Crystal record: Zr2SSe2Te (Cm)

Zr2SSe2Te was derived from Hf2SSe2Te (Cm; itself made from HfSe2 by substitution) by replacing Hf by Zr.

Method
The geometry is from PBE+D3(BJ) (GPAW, 550 eV cutoff) under symmetry constraints.

Computing times, on virtual CPUs of a shared server
Method | k-points | One run
PBE+D3(BJ) (GPAW) | 11×7×11 | 6.7 min on 8 CPUs
r2SCAN+rVV10 (VASP) | 11×7×11 | not given
One run is the wall time to compute the 6-atom cell from scratch, at fixed geometry with those k-points, plus any analysis of its bands, orbitals and charges, which differs between methods.

The density of states is a broadened average over interpolated bands, and can be 20% or more from the value at the Fermi level itself. The orbitals' densities at the program's own Fermi level add up to more than the PBE+D3(BJ) density of states. Two such values in three are over 10% too low, and some by half. The formation energy's elemental references include the S8 molecule.

Structure
data_Zr2SSe2Te
_symmetry_space_group_name_H-M 'Cm'
_symmetry_Int_Tables_number 8
_cell_length_a 13.984
_cell_length_b 3.72
_cell_length_c 6.477
_cell_angle_alpha 90
_cell_angle_beta 117.3
_cell_angle_gamma 90
loop_
_atom_site_label
_atom_site_fract_x
_atom_site_fract_y
_atom_site_fract_z
S1 0.6127 0 0.2773
Se1 0.8683 0 0.2058
Se2 0.3717 0 0.703
Te1 0.1503 0 0.8164
Zr1 0.9998 0 0.007
Zr2 0.4972 0 0.4904

Properties
Property | PBE+D3(BJ)
Formation energy (eV/atom) | −1.311
Volume per atom (Å³) | 24.95
Density of states at E_F (states/eV per atom) | 0.13

It has no band gap in PBE+D3(BJ).